Relaxed structures: Sc2InAl2N5

The amount of O in Sc2InAl2N5 was varied, by putting it in place of one N atom (site 1 of 5) in cells of 30 and 10 atoms. In each cell the atoms and the lattice relaxed.

O substituting for N (site 1 of 5) in Sc2InAl2N5 (R3m), 6.67% O, relaxed in PBE (VASP):
30
Lattice="-4.6578 2.6887 0.001 -4.6582 -2.6894 0.002 1.5487 0.8941 12.7028" pbc="T T T"
Al -3.106 -0.077 0.103
Al -6.144 0.038 0.104
Al -0.066 0.038 0.102
N -7.762 0.878 1.155
N -4.641 0.905 1.153
N -1.567 0.906 1.153
Sc -1.552 -0.896 2.55
Sc -3.105 1.793 2.509
Sc -4.658 -0.897 2.551
N -6.212 -0.001 3.86
N -3.108 -0.002 3.859
N -0.003 -0.001 3.858
Al -7.764 0.891 4.983
Al -4.656 0.897 4.982
Al -1.557 0.898 4.981
N -4.66 -0.898 6.101
N -1.555 -0.897 6.1
N -3.107 1.791 6.097
In -6.212 -0.001 7.563
In -3.107 -0.002 7.558
In -0.002 -0.001 7.557
N -7.762 0.892 9.001
N -4.663 0.893 9
N -1.555 0.899 8.999
Sc -4.634 -0.916 10.263
Sc -1.557 -0.866 10.262
Sc -3.138 1.774 10.261
O -6.218 -0.004 11.604
N -3.111 -0.004 11.631
N -0.006 -0.003 11.63

O substituting for N (site 1 of 5) in Sc2InAl2N5 (R3m), 6.67% O, relaxed in LDA (CP2K):
30
Lattice="-4.5801 2.6435 0.0002 -4.5807 -2.6447 0.0003 1.5263 0.8812 12.4668" pbc="T T T"
Al -3.054 -0.067 0.097
Al -6.049 0.033 0.098
Al -0.058 0.033 0.097
N -7.633 0.863 1.136
N -4.565 0.89 1.135
N -1.541 0.89 1.135
Sc -4.58 -0.882 2.492
Sc -1.527 -0.881 2.491
Sc -3.053 1.763 2.461
N -6.107 -0.001 3.777
N -3.054 -0.002 3.776
N -0.002 0 3.776
Al -7.634 0.878 4.881
Al -4.578 0.882 4.881
Al -1.529 0.883 4.881
N -4.58 -0.882 5.985
N -1.527 -0.881 5.985
N -3.054 1.762 5.982
In -6.107 -0.001 7.425
In -3.054 -0.001 7.423
In 0 0 7.423
N -7.63 0.878 8.843
N -4.584 0.878 8.843
N -1.527 0.886 8.843
Sc -4.555 -0.898 10.078
Sc -1.528 -0.852 10.078
Sc -3.081 1.747 10.078
O -6.11 -0.002 11.392
N -3.056 -0.002 11.41
N -0.002 -0.001 11.41

O substituting for N (site 1 of 5) in Sc2InAl2N5 (R3m), 20% O, relaxed in PBE (VASP):
10
Lattice="3.0898 0 0 -1.5449 2.6758 0 -1.5449 0.8919 12.8828" pbc="T T T"
Al -1.545 2.676 0.2
N 1.545 0.892 1.101
Sc 0 1.784 2.611
N -1.545 2.676 3.927
Al 1.545 0.892 5.048
N 0 1.784 6.165
In -1.545 2.676 7.634
N 1.545 0.892 9.113
Sc 0 1.784 10.348
O -1.545 2.676 11.825

O substituting for N (site 1 of 5) in Sc2InAl2N5 (R3m), 20% O, relaxed in LDA (CP2K):
10
Lattice="3.0344 0 0 -1.5172 2.6278 0 -1.5172 0.8759 12.627" pbc="T T T"
Al -1.517 2.628 0.187
N 1.517 0.876 1.085
Sc 0 1.752 2.547
N -1.517 2.628 3.837
Al 1.517 0.876 4.94
N 0 1.752 6.044
In -1.517 2.628 7.492
N 1.517 0.876 8.943
Sc 0 1.752 10.158
O -1.517 2.628 11.59
